Relaxed structures: Mo2SSe3

Biaxial strain was applied to Mo2SSe3 in the (0001) plane. Positive strain is tensile. The atoms and the rest of the lattice relaxed, so that the only stress is the imposed one.

Mo2SSe3 (P3m1), relaxed in LDA (SIESTA):
{"group": "P3m1", "cell": {"a": 3.231, "c": 12.493}, "sites": [["Mo", "1b", "1/3", "2/3", 0.7472], ["Mo", "1c", "2/3", "1/3", 0.258], ["S", "1b", "1/3", "2/3", 0.3789], ["Se", "1b", "1/3", "2/3", 0.1218], ["Se", "1c", "2/3", "1/3", 0.6119], ["Se", "1c", "2/3", "1/3", 0.8822]]}

Mo2SSe3 (P3m1), -1% biaxial strain in the (0001) plane, relaxed in r2SCAN+D3(BJ) (VASP):
{"group": "P3m1", "cell": {"a": 3.234, "c": 12.887}, "sites": [["Mo", "1b", "1/3", "2/3", 0.7472], ["Mo", "1c", "2/3", "1/3", 0.2573], ["S", "1b", "1/3", "2/3", 0.3752], ["Se", "1b", "1/3", "2/3", 0.1259], ["Se", "1c", "2/3", "1/3", 0.6167], ["Se", "1c", "2/3", "1/3", 0.8776]]}

Mo2SSe3 (P3m1), -1% biaxial strain in the (0001) plane, relaxed in PBE+D3(BJ) (VASP):
{"group": "P3m1", "cell": {"a": 3.213, "c": 12.608}, "sites": [["Mo", "1b", "1/3", "2/3", 0.7475], ["Mo", "1c", "2/3", "1/3", 0.2574], ["S", "1b", "1/3", "2/3", 0.3787], ["Se", "1b", "1/3", "2/3", 0.1216], ["Se", "1c", "2/3", "1/3", 0.6126], ["Se", "1c", "2/3", "1/3", 0.8822]]}

Mo2SSe3 (P3m1), -1% biaxial strain in the (0001) plane, relaxed in LDA (SIESTA):
{"group": "P3m1", "cell": {"a": 3.199, "c": 12.552}, "sites": [["Mo", "1b", "1/3", "2/3", 0.747], ["Mo", "1c", "2/3", "1/3", 0.2582], ["S", "1b", "1/3", "2/3", 0.3793], ["Se", "1b", "1/3", "2/3", 0.1216], ["Se", "1c", "2/3", "1/3", 0.6115], ["Se", "1c", "2/3", "1/3", 0.8824]]}

Mo2SSe3 (P3m1), +1% biaxial strain in the (0001) plane, relaxed in r2SCAN+D3(BJ) (VASP):
{"group": "P3m1", "cell": {"a": 3.3, "c": 12.778}, "sites": [["Mo", "1b", "1/3", "2/3", 0.7473], ["Mo", "1c", "2/3", "1/3", 0.2572], ["S", "1b", "1/3", "2/3", 0.3746], ["Se", "1b", "1/3", "2/3", 0.1265], ["Se", "1c", "2/3", "1/3", 0.6174], ["Se", "1c", "2/3", "1/3", 0.877]]}

Mo2SSe3 (P3m1), +1% biaxial strain in the (0001) plane, relaxed in PBE+D3(BJ) (VASP):
{"group": "P3m1", "cell": {"a": 3.278, "c": 12.509}, "sites": [["Mo", "1b", "1/3", "2/3", 0.7476], ["Mo", "1c", "2/3", "1/3", 0.2573], ["S", "1b", "1/3", "2/3", 0.3778], ["Se", "1b", "1/3", "2/3", 0.1222], ["Se", "1c", "2/3", "1/3", 0.6136], ["Se", "1c", "2/3", "1/3", 0.8815]]}

Mo2SSe3 (P3m1), +1% biaxial strain in the (0001) plane, relaxed in LDA (SIESTA):
{"group": "P3m1", "cell": {"a": 3.264, "c": 12.432}, "sites": [["Mo", "1b", "1/3", "2/3", 0.7474], ["Mo", "1c", "2/3", "1/3", 0.2578], ["S", "1b", "1/3", "2/3", 0.3784], ["Se", "1b", "1/3", "2/3", 0.1218], ["Se", "1c", "2/3", "1/3", 0.6124], ["Se", "1c", "2/3", "1/3", 0.8821]]}

Mo2SSe3 (P3m1), +2% biaxial strain in the (0001) plane, relaxed in r2SCAN+D3(BJ) (VASP):
{"group": "P3m1", "cell": {"a": 3.332, "c": 12.725}, "sites": [["Mo", "1b", "1/3", "2/3", 0.7473], ["Mo", "1c", "2/3", "1/3", 0.2572], ["S", "1b", "1/3", "2/3", 0.3743], ["Se", "1b", "1/3", "2/3", 0.1267], ["Se", "1c", "2/3", "1/3", 0.6178], ["Se", "1c", "2/3", "1/3", 0.8767]]}

Mo2SSe3 (P3m1), +2% biaxial strain in the (0001) plane, relaxed in PBE+D3(BJ) (VASP):
{"group": "P3m1", "cell": {"a": 3.31, "c": 12.461}, "sites": [["Mo", "1b", "1/3", "2/3", 0.7477], ["Mo", "1c", "2/3", "1/3", 0.2572], ["S", "1b", "1/3", "2/3", 0.3774], ["Se", "1b", "1/3", "2/3", 0.1225], ["Se", "1c", "2/3", "1/3", 0.614], ["Se", "1c", "2/3", "1/3", 0.8811]]}

Mo2SSe3 (P3m1), +2% biaxial strain in the (0001) plane, relaxed in LDA (SIESTA):
{"group": "P3m1", "cell": {"a": 3.296, "c": 12.372}, "sites": [["Mo", "1b", "1/3", "2/3", 0.7475], ["Mo", "1c", "2/3", "1/3", 0.2577], ["S", "1b", "1/3", "2/3", 0.378], ["Se", "1b", "1/3", "2/3", 0.122], ["Se", "1c", "2/3", "1/3", 0.6128], ["Se", "1c", "2/3", "1/3", 0.8819]]}

Mo2SSe3 (P3m1), +2% biaxial strain in the (0001) plane, other dimensions held, relaxed in r2SCAN+D3(BJ) (VASP):
{"group": "P3m1", "cell": {"a": 3.332, "c": 12.827}, "sites": [["Mo", "1b", "1/3", "2/3", 0.7473], ["Mo", "1c", "2/3", "1/3", 0.2572], ["S", "1b", "1/3", "2/3", 0.3734], ["Se", "1b", "1/3", "2/3", 0.1277], ["Se", "1c", "2/3", "1/3", 0.6187], ["Se", "1c", "2/3", "1/3", 0.8757]]}

Mo2SSe3 (P3m1), +2% biaxial strain in the (0001) plane, other dimensions held, relaxed in PBE+D3(BJ) (VASP):
{"group": "P3m1", "cell": {"a": 3.31, "c": 12.558}, "sites": [["Mo", "1b", "1/3", "2/3", 0.7477], ["Mo", "1c", "2/3", "1/3", 0.2572], ["S", "1b", "1/3", "2/3", 0.3766], ["Se", "1b", "1/3", "2/3", 0.1234], ["Se", "1c", "2/3", "1/3", 0.6149], ["Se", "1c", "2/3", "1/3", 0.8802]]}

Mo2SSe3 (P3m1), +2% biaxial strain in the (0001) plane, other dimensions held, relaxed in LDA (SIESTA):
{"group": "P3m1", "cell": {"a": 3.296, "c": 12.498}, "sites": [["Mo", "1b", "1/3", "2/3", 0.7474], ["Mo", "1c", "2/3", "1/3", 0.2578], ["S", "1b", "1/3", "2/3", 0.377], ["Se", "1b", "1/3", "2/3", 0.1233], ["Se", "1c", "2/3", "1/3", 0.6139], ["Se", "1c", "2/3", "1/3", 0.8806]]}
